Relaxed structures from a DFT study of interstitial C in ZnTe (F-43m)

They can include metastable forms and reference structures, such as a clean host or a free molecule. Learned potentials proposed many of the starting structures, and made any amorphous part.

A periodic cell (CTe64Zn64, charge -1, atomic moments summing to 0.5 μB), relaxed in r2SCAN+rVV10:
129
Lattice="-12.1628 0 12.1628 0 12.1628 12.1628 -12.1628 12.1628 0" pbc="T T T"
Zn -3.036 3.037 0.006
Zn -3.035 6.058 3.046
Zn -12.171 9.123 3.047
Zn -6.088 3.044 3.065
Zn -6.069 9.084 3.068
Zn -15.204 12.172 3.064
Te -13.669 13.705 4.54
Te -4.545 4.553 4.566
Te -7.617 7.601 4.559
Te -10.661 10.662 4.556
Zn -6.048 6.124 6.037
Zn -15.21 9.128 6.082
Zn -9.135 9.147 6.064
Zn -12.195 12.175 6.079
Zn -15.251 15.121 6.119
Zn -9.127 15.2 6.079
Zn -12.171 18.215 6.072
Zn -18.196 12.223 6.184
Te -7.67 4.702 7.498
Te -4.552 7.626 7.593
Te -10.696 7.668 7.578
Te -7.605 10.649 7.597
Te -13.735 10.686 7.598
Te -10.656 13.685 7.604
Te -13.694 16.707 7.579
Te -16.841 13.845 7.698
Zn -12.124 3.046 9.145
Zn -9.194 6.145 9.09
Zn -3.002 6.114 9.087
Zn -6.09 9.127 9.127
Zn -12.215 9.176 9.108
Zn -15.332 12.23 9.063
Zn -9.133 12.169 9.12
Zn -12.192 15.203 9.125
Zn -6.083 15.201 9.12
Zn -9.129 18.238 9.125
Zn -12.189 21.25 9.117
Zn -6.581 3.67 9.585
Te -19.311 12.886 10.206
Te -10.665 4.615 10.636
Te -13.655 7.571 10.621
Te -7.602 7.596 10.642
Te -16.61 10.501 10.638
Te -10.652 10.647 10.643
Te -4.561 10.649 10.644
Te -13.715 13.667 10.623
Te -7.606 13.682 10.644
Te -10.654 16.714 10.644
C -19.887 14.807 10.736
Te -16.643 16.846 10.687
Te -13.687 19.759 10.654
Zn -9.027 3.072 12.071
Zn -12.188 12.17 12.149
Zn -15.238 15.171 12.145
Zn -12.156 6.083 12.153
Zn -15.136 9.034 12.178
Zn -9.122 9.123 12.158
Zn -3.028 9.147 12.171
Zn -24.318 12.187 12.184
Zn -6.08 12.173 12.173
Zn -9.134 15.201 12.165
Zn -12.186 18.22 12.173
Zn -6.087 18.231 12.167
Zn -18.215 18.293 12.222
Zn -9.139 21.242 12.181
Zn -18.173 11.883 12.267
Te -16.772 13.64 13.646
Te -22.733 13.713 13.613
Te -13.671 4.557 13.677
Te -16.718 7.573 13.693
Te -10.645 7.607 13.688
Te -13.685 10.632 13.682
Te -7.606 10.649 13.685
Te -10.656 13.674 13.682
Te -4.563 13.688 13.695
Te -13.711 16.693 13.683
Te -7.61 16.711 13.692
Te -19.754 16.773 13.709
Te -10.667 19.726 13.706
Te -16.703 19.821 13.724
Te -13.678 22.823 13.697
Te -19.811 10.553 13.767
Zn -9.113 6.081 15.197
Zn -12.159 9.13 15.203
Zn -6.075 9.166 15.238
Zn -21.308 12.185 15.199
Zn -15.214 12.177 15.182
Zn -9.121 12.171 15.212
Zn -24.286 15.176 15.158
Zn -18.262 15.206 15.168
Zn -12.172 15.202 15.203
Zn -15.206 18.241 15.202
Zn -9.134 18.222 15.221
Te -13.676 7.595 16.719
Te -16.716 10.638 16.717
Te -10.639 10.637 16.726
Te -19.764 13.682 16.719
Te -13.673 13.659 16.724
Te -7.592 13.665 16.742
Te -22.799 16.714 16.708
Te -16.713 16.69 16.706
Te -10.651 16.697 16.742
Te -19.743 19.732 16.696
Te -13.691 19.76 16.724
Te -16.728 22.841 16.76
Zn -15.187 9.133 18.236
Zn -18.244 12.164 18.233
Zn -15.193 15.193 18.234
Zn -18.232 18.218 18.224
Zn -12.17 18.244 18.243
Zn -21.3 21.199 18.176
Zn -12.128 12.182 18.27
Zn -9.117 15.174 18.264
Te -16.706 19.72 19.749
Te -19.752 22.662 19.651
Te -13.671 10.645 19.765
Te -10.59 13.646 19.826
Te -16.722 13.676 19.76
Te -19.766 16.717 19.763
Te -13.663 16.69 19.758
Te -22.82 19.738 19.754
Zn -21.365 24.048 21.222
Zn -15.195 12.165 21.286
Zn -15.183 18.218 21.275
Zn -18.226 21.252 21.271
Te -13.677 13.681 22.807
Te -16.721 16.713 22.806
Te -19.767 19.749 22.81
Te -22.881 22.719 22.851

A periodic cell (CTe27Zn27, charge -1, atomic moments summing to 0.5 μB), relaxed in r2SCAN+rVV10:
55
Lattice="9.1221 0 -9.1221 0 9.1221 -9.1221 9.1221 9.1221 0" pbc="T T T"
Te 13.705 13.691 -16.759
Te 10.57 10.686 -16.74
Te 16.686 16.75 -16.74
Zn 9.097 6.129 -15.209
Zn 12.119 9.196 -15.242
Zn 15.194 12.188 -15.205
Te 10.626 7.623 -13.689
Te 13.69 10.64 -13.723
Te 7.588 10.667 -13.693
Te 10.766 13.568 -13.704
Te 16.703 13.714 -13.685
Te 13.665 16.738 -13.682
Zn 9.104 9.154 -12.161
Zn 12.237 12.113 -12.165
Zn 9.366 15.204 -12.178
Zn 9.067 3.069 -12.133
Zn 6.058 6.111 -12.139
Zn 12.043 6.057 -12.089
Zn 3.07 9.17 -12.142
Te 13.596 7.599 -10.655
Te 16.667 10.573 -10.736
Te 7.612 13.803 -10.749
Te 10.529 4.561 -10.556
Te 7.607 7.603 -10.623
Te 4.597 10.664 -10.599
Te 10.623 10.675 -10.648
Te 13.689 13.667 -10.635
Te 10.684 16.778 -10.598
Zn 15.172 6.139 -9.176
Zn 12.18 9.144 -9.173
Zn 9.058 12.241 -9.2
Zn 6.169 3.033 -9.134
Zn 12.136 3.06 -9.117
Zn 6.118 9.13 -9.084
Zn 18.199 9.171 -9.144
Zn 12.164 15.194 -9.131
Zn 9.01 6.058 -8.973
Te 10.726 7.614 -7.69
Te 4.49 7.645 -7.64
Te 7.631 10.687 -7.607
Te 13.671 10.654 -7.64
Te 10.593 13.702 -7.631
Te 7.401 4.609 -7.518
Zn 9.36 9.338 -6.173
Zn 12.123 12.163 -6.162
Zn 6.048 0.042 -6.08
Zn 9.048 3.15 -6.131
Zn 12.175 6.085 -6.105
Zn 5.484 6.478 -5.542
Te 8.371 7.266 -5.107
Te 4.368 4.447 -4.479
Te 10.69 10.74 -4.503
C 6.463 7.587 -4.317
Zn 6.049 9.016 -3.132
Zn 6.087 3.078 -3.042

A periodic cell (CTe64Zn64, charge -1, atomic moments summing to 0.5 μB), relaxed in r2SCAN+rVV10:
129
Lattice="-12.1628 0 12.1628 0 12.1628 12.1628 -12.1628 12.1628 0" pbc="T T T"
Zn -3.051 3.03 0.026
Zn -6.084 6.077 0.029
Zn -12.165 12.157 0.01
Zn -0.01 3.03 3.042
Zn -9.121 12.155 3.049
Zn -5.999 3.046 3.082
Zn -6.038 9.102 3.08
Zn -3.121 6.022 3.175
Te -7.694 7.629 4.503
Te -10.691 10.663 4.546
Te -13.717 13.697 4.561
Te -4.735 4.639 4.68
Zn -3.101 3.122 6.026
Zn -6.099 0.008 6.09
Zn -12.168 6.086 6.092
Zn -9.155 9.169 6.06
Zn -6.08 12.144 6.098
Zn -12.199 12.184 6.074
Zn -6.699 6.468 6.593
Te -3.784 7.21 7.115
Te -10.638 7.593 7.605
Te -13.689 10.636 7.606
Te -7.625 10.653 7.592
Te -10.601 13.643 7.574
Te -16.72 13.686 7.588
Te -13.55 16.597 7.582
Te -7.788 4.421 7.677
C -5.717 7.598 7.801
Zn -6.125 9.002 9.038
Zn -6.063 3.051 9.109
Zn -18.24 9.117 9.13
Zn -12.16 9.114 9.121
Zn -9.108 12.147 9.112
Zn -21.268 12.171 9.129
Zn -15.217 12.164 9.116
Zn -3.074 12.152 9.145
Zn -12.077 15.128 9.124
Zn -6.082 15.201 9.127
Zn -9.116 18.243 9.124
Zn -9.202 6.041 9.202
Zn -14.934 18.197 9.156
Te -13.69 7.595 10.648
Te -10.655 10.648 10.641
Te -4.6 10.554 10.563
Te -13.691 13.688 10.628
Te -7.596 13.666 10.638
Te -10.619 16.707 10.648
Te -16.704 16.802 10.559
Te -10.726 4.52 10.701
Te -7.691 7.593 10.676
Te -16.725 10.635 10.654
Te -19.746 13.685 10.651
Te -13.604 19.796 10.707
Zn -6.099 6.108 12.113
Zn -3.065 9.13 12.146
Zn -6.063 12.107 12.112
Zn -12.183 12.167 12.147
Zn -15.237 15.252 12.095
Zn -12.232 6.058 12.214
Zn -21.26 9.126 12.185
Zn -15.212 9.105 12.179
Zn -9.157 9.112 12.172
Zn -18.25 12.154 12.177
Zn -21.289 15.196 12.164
Zn -9.099 15.195 12.169
Zn -12.123 18.233 12.184
Te -13.742 4.552 13.744
Te -16.708 7.575 13.713
Te -10.637 7.568 13.667
Te -19.736 10.627 13.721
Te -13.681 10.64 13.675
Te -7.606 10.628 13.665
Te -4.58 13.641 13.66
Te -22.803 13.671 13.69
Te -16.706 13.696 13.653
Te -10.648 13.673 13.67
Te -19.739 16.713 13.657
Te -13.696 16.721 13.659
Te -7.585 16.69 13.698
Te -16.735 19.757 13.669
Te -10.632 19.764 13.69
Te -13.699 22.795 13.676
Zn -12.104 9.123 15.143
Zn -6.086 9.123 15.194
Zn -15.212 12.167 15.186
Zn -9.113 12.157 15.185
Zn -3.046 12.165 15.2
Zn -18.236 15.197 15.184
Zn -12.18 15.199 15.175
Zn -21.264 18.226 15.181
Zn -15.208 18.245 15.186
Zn -9.137 18.206 15.178
Zn -12.177 21.278 15.192
Te -13.578 7.596 16.632
Te -16.684 10.64 16.749
Te -10.631 10.642 16.708
Te -19.736 13.667 16.714
Te -13.687 13.683 16.71
Te -7.604 13.665 16.703
Te -22.773 16.699 16.701
Te -16.722 16.718 16.713
Te -10.675 16.712 16.71
Te -19.766 19.757 16.717
Te -13.694 19.755 16.722
Te -16.735 22.803 16.727
Zn -9.126 9.119 18.239
Zn -14.947 9.279 18.176
Zn -12.133 12.192 18.217
Zn -9.185 15.136 18.192
Zn -21.26 15.19 18.229
Zn -15.205 15.201 18.238
Zn -24.305 18.223 18.218
Zn -18.243 18.241 18.234
Zn -15.21 21.288 18.243
Te -13.59 10.734 19.813
Te -16.722 13.682 19.765
Te -10.656 13.665 19.777
Te -19.758 16.719 19.762
Te -13.693 16.715 19.768
Te -22.8 19.752 19.759
Te -16.725 19.755 19.765
Te -19.767 22.79 19.771
Zn -12.195 15.175 21.291
Zn -15.211 18.238 21.296
Zn -24.285 21.294 21.294
Te -13.707 13.663 22.824
Te -16.728 16.717 22.82
Te -19.757 19.756 22.816
Te -22.773 22.812 22.828

A periodic cell (CTe27Zn27, charge -1, atomic moments summing to 0.6 μB), relaxed in r2SCAN+rVV10:
55
Lattice="9.1221 0 -9.1221 0 9.1221 -9.1221 9.1221 9.1221 0" pbc="T T T"
Te 10.898 10.491 -16.971
Te 13.689 13.741 -16.684
Te 16.765 16.904 -16.661
Zn 9.57 12.154 -15.602
Zn 9.121 6.162 -15.187
Zn 15.219 12.19 -15.178
Te 7.99 10.81 -13.991
Te 10.781 13.641 -13.805
Te 10.582 7.797 -13.711
Te 13.727 10.611 -13.682
Te 16.735 13.735 -13.677
Te 13.737 16.862 -13.654
Zn 9.115 3.069 -12.155
Zn 6.106 6.151 -12.159
Zn 12.263 12.207 -12.167
Zn 11.971 6.34 -12.075
Zn 9.133 9.297 -12.117
Zn 12.042 18.188 -12.063
Te 10.496 16.493 -10.842
Te 7.596 7.73 -10.656
Te 16.736 10.612 -10.668
Te 10.61 4.625 -10.626
Te 13.622 7.727 -10.572
Te 4.557 10.578 -10.647
Te 10.639 10.809 -10.601
Te 13.704 13.771 -10.627
Te 7.46 13.793 -10.326
Zn 9.234 18.155 -9.29
Zn 6.114 3.08 -9.179
Zn 9.127 6.216 -9.147
Zn 3.045 6.349 -9.128
Zn 12.146 9.293 -9.06
Zn 5.985 9.08 -9.001
Zn 9.074 12.237 -8.993
Zn 15.133 6.322 -8.942
Te 7.754 4.502 -7.692
Te 10.656 7.681 -7.589
Te 10.639 13.798 -7.6
Te 4.752 7.388 -7.464
Te 7.586 10.609 -7.544
Te 13.678 10.809 -7.547
Zn 3.22 9.043 -6.179
Zn 12.235 6.226 -6.068
Zn 6.107 0.194 -6.043
Zn 2.918 3.124 -6.026
Zn 9.056 9.051 -6
Zn 6.606 5.063 -5.422
Te 7.579 7.432 -4.54
Te 10.592 10.615 -4.537
Te 4.221 4.719 -4.429
C 7.199 3.486 -4.146
Zn 8.491 5.063 -3.569
Zn 6.12 9.052 -3.061
Zn 5.784 3.296 -2.801
Zn 3.153 3.125 -0.099

A periodic cell (CTe27Zn27, charge +1, atomic moments summing to 0.6 μB), relaxed in r2SCAN+rVV10:
55
Lattice="9.1221 0 -9.1221 0 9.1221 -9.1221 9.1221 9.1221 0" pbc="T T T"
Te 10.571 10.63 -16.738
Te 13.654 13.661 -16.721
Te 16.667 16.719 -16.732
Zn 12.144 15.144 -15.178
Zn 18.109 15.203 -15.146
Te 10.701 7.598 -13.8
Te 13.661 10.645 -13.701
Te 7.524 10.657 -13.712
Te 10.567 13.668 -13.695
Te 13.57 16.767 -13.694
Te 16.542 13.777 -13.586
Zn 9.479 9.507 -12.516
Zn 12.14 6.086 -12.163
Zn 15.155 9.121 -12.174
Zn 12.146 12.192 -12.223
Zn 18.109 12.211 -12.191
Zn 5.79 6.257 -11.925
Te 8.507 7.414 -10.934
Te 10.685 4.438 -10.66
Te 4.475 10.614 -10.713
Te 16.662 10.632 -10.652
Te 7.536 13.676 -10.66
Te 10.566 16.71 -10.659
C 6.557 7.559 -10.603
Te 13.645 7.588 -10.648
Te 10.669 10.715 -10.589
Te 13.544 13.64 -10.569
Zn 5.876 8.912 -9.316
Zn 15.156 6.075 -9.121
Zn 12.177 9.119 -9.122
Zn 18.183 9.118 -9.142
Zn 3.063 12.088 -9.08
Zn 8.975 12.136 -9.102
Zn 15.147 12.131 -9.141
Zn 11.983 15.162 -9.079
Zn 9.414 5.786 -8.827
Te 7.432 10.51 -7.739
Te 7.513 4.555 -7.612
Te 4.451 7.535 -7.631
Te 13.634 10.651 -7.572
Te 10.474 13.647 -7.56
Te 10.653 7.639 -7.538
Zn 3.074 9.175 -6.165
Zn 9.061 3.05 -6.112
Zn 5.994 6.104 -6.077
Zn 15.156 9.097 -6.099
Zn 8.975 9.152 -6.119
Zn 6.092 12.152 -6.098
Zn 12.058 12.166 -6.085
Te 4.486 4.542 -4.585
Te 7.532 7.583 -4.577
Te 10.485 10.668 -4.599
Zn 9.053 6.088 -3.051
Zn 12.004 9.166 -3.086
Zn 6.008 3.068 -3.038

A periodic cell (CTe27Zn27, charge +1, atomic moments summing to 0.6 μB), relaxed in r2SCAN+rVV10:
55
Lattice="9.1221 0 -9.1221 0 9.1221 -9.1221 9.1221 9.1221 0" pbc="T T T"
Zn 12.159 12.181 -18.184
Te 10.634 10.643 -16.715
Te 13.715 13.702 -16.729
Te 16.706 16.705 -16.732
Zn 12.167 9.133 -15.206
Zn 15.186 12.154 -15.198
Te 10.641 7.605 -13.698
Te 7.599 10.641 -13.701
Te 13.681 10.641 -13.687
Te 10.642 13.682 -13.697
Te 16.679 13.733 -13.707
Te 13.653 16.746 -13.732
Zn 9.132 9.146 -12.184
Zn 12.158 12.172 -12.173
Zn 15.148 15.254 -12.172
Zn 3.309 8.858 -11.826
Zn 8.742 3.458 -11.744
Te 13.733 7.571 -10.758
Te 7.585 7.619 -10.675
Te 10.646 10.642 -10.666
Te 7.573 13.704 -10.737
Te 13.657 13.699 -10.651
Te 10.683 4.654 -10.567
Te 4.62 10.693 -10.58
Te 10.607 16.631 -10.556
Te 16.616 10.653 -10.538
Zn 12.224 9.096 -9.246
Zn 9.089 12.206 -9.222
Zn 9.106 0.019 -9.088
Zn 6 3.118 -9.052
Zn 9.049 6.143 -9.09
Zn 6.1 9.09 -9.089
Zn 3.066 6.036 -9.043
Te 10.716 7.576 -7.699
Te 13.681 10.594 -7.667
Te 7.588 10.697 -7.661
Te 7.577 4.582 -7.574
Te 4.565 7.587 -7.576
Te 10.588 13.652 -7.625
Zn 9.357 9.315 -6.319
Zn 12.013 11.962 -6.228
Zn 6.101 0.035 -6.108
Zn 9.114 3.059 -6.084
Zn 0.023 6.111 -6.099
Zn 12.143 6.06 -6.101
Zn 6.073 6.092 -6.013
C 10.7 10.621 -5.562
Te 4.438 4.443 -4.676
Te 7.713 7.71 -4.68
Te 10.365 10.495 -3.613
Zn 6.05 3.078 -3.128
Zn 3.066 6.066 -3.129
Zn 9.098 6.128 -3.122
Zn 6.149 9.135 -3.12
Zn 6.089 6.094 -0.05

A periodic cell (CTe27Zn27, atomic moments summing to 1.2 μB), relaxed in r2SCAN+rVV10:
55
Lattice="9.1221 0 -9.1221 0 9.1221 -9.1221 9.1221 9.1221 0" pbc="T T T"
Zn 15.24 15.268 -18.204
Te 10.735 10.727 -16.824
Te 13.735 13.696 -16.709
Te 16.745 16.795 -16.698
Zn 9.123 6.117 -15.21
Zn 12.144 9.185 -15.245
Zn 9.105 12.062 -15.193
Zn 15.199 12.159 -15.194
Zn 6.095 9.169 -15.146
Te 13.692 16.578 -13.789
Te 10.596 7.688 -13.713
Te 13.681 10.627 -13.683
Te 10.609 13.625 -13.696
Te 16.749 13.659 -13.705
Te 7.468 10.742 -13.562
Zn 9.123 3.041 -12.153
Zn 12.107 6.171 -12.205
Zn 15.201 9.121 -12.159
Zn 9.046 9.178 -12.172
Zn 12.148 12.152 -12.171
Zn 15.21 15.165 -12.171
Te 4.738 9.808 -10.795
Te 10.606 4.611 -10.691
C 4.469 11.814 -10.666
Te 7.686 7.473 -10.642
Te 13.684 7.59 -10.645
Te 10.633 10.617 -10.64
Te 16.722 10.633 -10.646
Te 13.677 13.648 -10.65
Te 7.634 13.719 -10.578
Te 10.58 16.642 -10.626
Zn 9.162 0.059 -9.111
Zn 6.081 3.039 -9.117
Zn 9.148 6.015 -9.065
Zn 12.167 9.115 -9.124
Zn 9.141 12.153 -9.12
Zn 12.167 15.174 -9.127
Zn 6.302 8.862 -8.918
Te 7.606 4.507 -7.569
Te 10.64 7.58 -7.592
Te 7.623 10.625 -7.578
Te 13.68 10.623 -7.598
Te 10.63 13.673 -7.587
Te 4.541 7.534 -7.548
Zn 12.118 5.991 -6.128
Zn 6.107 6.062 -6.069
Zn 9.148 9.12 -6.054
Zn 12.174 12.161 -6.094
Te 4.49 4.638 -4.61
Te 7.605 7.587 -4.557
Te 10.669 10.629 -4.543
Zn 12 8.836 -3.236
Zn 9.1 6.044 -3.061
Zn 5.852 3.329 -2.841
Zn 3.177 3.226 -0.166

A periodic cell (CTe27Zn27, charge +2), relaxed in HSE06:
55
Lattice="9.1221 0 -9.1221 0 9.1221 -9.1221 9.1221 9.1221 0" pbc="T T T"
Te 10.441 10.918 -16.927
Te 13.636 13.602 -16.675
Te 16.582 16.398 -16.581
Zn 12.066 9.131 -15.298
Zn 15.215 18.212 -15.21
Te 10.599 7.625 -13.746
Te 7.599 10.613 -13.717
Te 13.682 10.559 -13.683
Te 10.69 13.603 -13.727
Te 13.684 16.711 -13.683
Te 16.674 13.603 -13.641
Zn 6.085 6.096 -12.159
Zn 9.12 9.135 -12.168
Zn 12.168 12.083 -12.168
Zn 9.068 15.037 -12.245
Zn 12.154 18.211 -12.154
Zn 15.312 9.147 -12.056
Te 10.784 16.398 -10.785
Te 10.686 4.772 -10.685
Te 7.575 7.634 -10.668
Te 7.581 13.578 -10.662
Te 13.728 13.601 -10.692
Te 13.751 7.631 -10.6
Te 4.524 10.612 -10.645
Te 10.645 10.607 -10.645
Te 16.916 10.94 -10.448
Zn 5.997 15.038 -9.173
C 9.114 0.934 -9.13
Zn 9.124 6.222 -9.12
Zn 6.074 9.135 -9.124
Zn 12.172 9.136 -9.118
Zn 9.123 12.111 -9.121
Zn 12.248 15.036 -9.072
Zn 9.118 17.268 -9.126
Zn 6.006 3.234 -8.914
Te 7.56 4.772 -7.556
Te 4.495 7.626 -7.645
Te 10.671 7.635 -7.574
Te 7.598 10.606 -7.599
Te 13.72 10.613 -7.598
Te 10.662 13.58 -7.585
Zn 12.162 6.097 -6.08
Zn 9.125 9.135 -6.073
Zn 6.076 12.082 -6.076
Zn 3.078 2.997 -6.046
Zn 8.918 3.231 -6.005
Zn 5.995 6.239 -5.991
Zn 9.175 15.036 -5.998
Te 4.561 4.569 -4.561
Te 7.643 7.63 -4.494
Te 10.646 10.612 -4.527
Zn 6.044 2.996 -3.076
Zn 0.208 3.234 -3.119
Zn 3.132 6.238 -3.125
Zn 3.115 3.231 -0.203

A periodic cell (CTe27Zn27, charge +1, net moment 1 μB), relaxed in HSE06:
55
Lattice="9.1221 0 -9.1221 0 9.1221 -9.1221 9.1221 9.1221 0" pbc="T T T"
Te 16.765 16.634 -16.791
Te 10.67 10.674 -16.684
Te 13.672 13.746 -16.723
Zn 15.14 18.044 -15.264
Zn 8.987 11.995 -15.217
Zn 15.18 12.214 -15.221
Zn 12.023 15.126 -15.059
Te 10.663 7.53 -13.699
Te 7.549 10.404 -13.729
Te 13.611 10.703 -13.724
Te 16.715 13.671 -13.687
Te 13.614 16.634 -13.636
Te 10.465 13.346 -13.489
Zn 6.052 11.993 -12.301
Zn 9.117 3.052 -12.163
Zn 9.123 9.003 -12.154
C 9.046 14.223 -12.225
Zn 15.094 9.264 -12.134
Zn 15.19 15.154 -12.142
Zn 12.18 12.002 -11.99
Te 7.778 13.338 -10.816
Te 13.756 7.509 -10.683
Te 10.64 4.545 -10.637
Te 7.58 7.532 -10.614
Te 10.702 10.391 -10.575
Te 4.592 10.675 -10.607
Te 16.698 10.68 -10.628
Te 13.654 13.646 -10.617
Te 10.768 16.977 -10.517
Zn 6.218 15.115 -9.251
Zn 9.086 0.115 -9.051
Zn 6.051 3.031 -9.075
Zn 12.174 3.081 -9.101
Zn 9.105 6.027 -9.1
Zn 6.076 9.088 -9.126
Zn 9.282 12 -9.101
Zn 12.142 15.195 -9.14
Zn 12.245 8.913 -9.039
Te 7.553 10.7 -7.666
Te 7.588 4.52 -7.556
Te 4.545 7.58 -7.612
Te 13.69 10.551 -7.594
Te 10.662 13.645 -7.632
Te 10.595 7.513 -7.526
Zn 9.148 9.266 -6.183
Zn 3.084 3.031 -6.112
Zn 6.087 6.079 -6.079
Zn 3.031 9.087 -6.078
Zn 9.14 15.152 -6.094
Te 7.416 7.919 -4.742
Te 4.601 4.525 -4.576
Te 10.654 10.681 -4.583
Zn 3.111 0.117 -3.073
Zn 3.056 6.027 -3.051
Zn 9.078 7.012 -3.078

A periodic cell (CTe27Zn27, net moment 2 μB), relaxed in HSE06:
55
Lattice="9.1221 0 -9.1221 0 9.1221 -9.1221 9.1221 9.1221 0" pbc="T T T"
Te 11.488 10.418 -17.007
Te 13.752 13.736 -16.692
Te 16.646 16.678 -16.658
C 9.516 10.604 -16.602
Zn 15.116 18.206 -15.148
Te 10.53 13.57 -13.788
Te 10.641 7.629 -13.71
Te 7.527 10.598 -13.654
Te 16.742 13.699 -13.665
Te 13.758 10.665 -13.619
Te 13.584 16.686 -13.642
Zn 12.159 6.116 -12.194
Zn 9.115 9.149 -12.165
Zn 6.136 12.199 -12.174
Zn 12.103 12.187 -12.204
Zn 15.174 15.21 -12.163
Zn 2.99 9.118 -12.08
Zn 9.222 15.213 -12.142
Te 10.645 4.588 -10.67
Te 7.621 7.577 -10.666
Te 4.668 10.62 -10.702
Te 16.686 10.699 -10.672
Te 13.605 13.708 -10.674
Te 13.678 7.601 -10.646
Te 10.639 10.638 -10.643
Te 7.642 13.7 -10.646
Te 10.544 16.832 -10.516
Zn 15.148 12.218 -9.16
Zn 3 6.146 -9.132
Zn 9.128 6.096 -9.109
Zn 6.139 9.111 -9.115
Zn 12.17 9.14 -9.115
Zn 9.138 12.178 -9.114
Zn 8.881 0.197 -8.89
Te 7.579 4.566 -7.644
Te 4.682 7.501 -7.613
Te 10.648 7.602 -7.601
Te 7.63 10.639 -7.593
Te 13.692 10.645 -7.601
Te 10.658 13.688 -7.594
Zn 8.953 2.863 -6.215
Zn 3.063 3.052 -6.079
Zn 12.096 6.037 -6.061
Zn 0.012 6.08 -6.089
Zn 9.142 9.127 -6.061
Zn 6.13 12.169 -6.073
Zn 6.165 6.04 -6.041
Zn 3.325 8.939 -5.926
Te 4.576 4.566 -4.552
Te 10.669 10.642 -4.553
Te 7.651 7.582 -4.534
Zn 0.022 3.041 -3.056
Zn 6.125 9.093 -3.014
Zn 3.319 3.269 -0.232
Zn 6.108 6.102 -0.03

A periodic cell (CTe27Zn27, charge -1, net moment 1 μB), relaxed in HSE06:
55
Lattice="9.1221 0 -9.1221 0 9.1221 -9.1221 9.1221 9.1221 0" pbc="T T T"
Zn 15.228 15.273 -18.189
Te 10.697 10.681 -16.798
Te 13.693 13.692 -16.751
Te 16.721 16.796 -16.679
Zn 12.128 9.156 -15.217
Zn 9.097 12.032 -15.205
Zn 18.229 15.212 -15.219
Zn 6.113 9.197 -15.095
Te 13.681 16.591 -13.804
Te 10.557 7.681 -13.712
Te 13.67 10.647 -13.696
Te 10.614 13.65 -13.737
Te 16.737 13.633 -13.718
Te 7.477 10.824 -13.595
Zn 12.075 6.169 -12.213
Zn 15.188 9.136 -12.163
Zn 8.975 9.201 -12.223
Zn 12.125 12.173 -12.176
Zn 15.211 15.174 -12.199
Zn 12.088 17.994 -12.233
Te 5.051 9.848 -11.115
Te 10.651 4.585 -10.67
Te 7.686 7.472 -10.667
Te 13.669 7.601 -10.654
Te 10.605 10.623 -10.673
Te 16.716 10.652 -10.652
Te 13.668 13.668 -10.657
C 4.422 11.731 -10.574
Te 7.657 13.79 -10.606
Te 10.571 16.664 -10.609
Zn 9.117 0.037 -9.105
Zn 6.069 3.055 -9.111
Zn 9.168 6.02 -9.125
Zn 12.149 9.139 -9.136
Zn 9.079 12.13 -9.149
Zn 12.135 15.163 -9.12
Zn 6.147 8.863 -9.03
Te 7.63 4.53 -7.602
Te 4.5 7.534 -7.55
Te 10.632 7.598 -7.616
Te 7.559 10.588 -7.64
Te 13.68 10.628 -7.598
Te 10.599 13.635 -7.603
Zn 12.138 6.011 -6.155
Zn 6.132 6.088 -6.114
Zn 9.137 9.158 -6.092
Zn 12.151 12.137 -6.078
Zn 6.059 12.166 -6.125
Te 4.475 4.694 -4.67
Te 7.601 7.625 -4.58
Te 10.679 10.596 -4.522
Zn 9.131 6.084 -3.103
Zn 0.031 3.052 -3.033
Zn 5.559 3.66 -2.587
Zn 3.126 3.03 -0.11

A periodic cell (CTe27Zn27, charge -2), relaxed in HSE06:
55
Lattice="9.1221 0 -9.1221 0 9.1221 -9.1221 9.1221 9.1221 0" pbc="T T T"
Te 10.911 10.494 -16.981
Te 13.681 13.742 -16.66
Te 16.769 16.927 -16.644
Zn 9.564 12.163 -15.615
Zn 9.126 6.177 -15.182
Zn 15.214 12.175 -15.17
Te 7.972 10.814 -14.023
Te 10.808 13.644 -13.815
Te 10.58 7.814 -13.707
Te 13.739 10.585 -13.664
Te 16.733 13.737 -13.673
Te 13.735 16.881 -13.661
Zn 8.502 14.007 -12.638
Zn 9.111 3.053 -12.153
Zn 6.106 6.172 -12.16
Zn 9.114 9.363 -12.163
Zn 12.266 12.205 -12.18
Zn 11.951 6.358 -12.062
Zn 12.047 18.203 -12.042
Te 10.499 16.485 -10.849
Te 7.607 7.761 -10.675
Te 4.585 10.607 -10.666
Te 16.72 10.583 -10.687
Te 10.602 4.622 -10.628
Te 10.615 10.843 -10.598
Te 13.704 13.773 -10.638
Te 13.612 7.742 -10.549
Te 7.434 13.834 -10.241
Zn 9.239 18.151 -9.293
Zn 6.123 3.078 -9.2
Zn 9.14 6.25 -9.172
Zn 3.048 6.357 -9.126
Zn 12.138 9.337 -9.061
Zn 5.98 9.095 -9.006
Zn 9.042 12.269 -8.963
Zn 15.127 6.346 -8.891
Te 7.775 4.516 -7.767
Te 10.653 7.709 -7.588
Te 10.646 13.805 -7.587
Te 4.772 7.379 -7.47
Te 7.594 10.592 -7.521
Te 13.671 10.841 -7.538
Zn 3.229 9.034 -6.185
Zn 12.226 6.242 -6.063
Zn 6.115 0.232 -6.039
Zn 2.914 3.153 -5.976
Zn 9.005 8.988 -5.946
Zn 6.586 4.877 -5.486
Te 7.571 7.33 -4.541
Te 10.579 10.594 -4.542
Te 4.189 4.759 -4.403
C 7.234 3.478 -4.203
Zn 6.151 8.969 -3.095
Zn 5.851 3.333 -2.832
Zn 3.169 3.136 -0.106
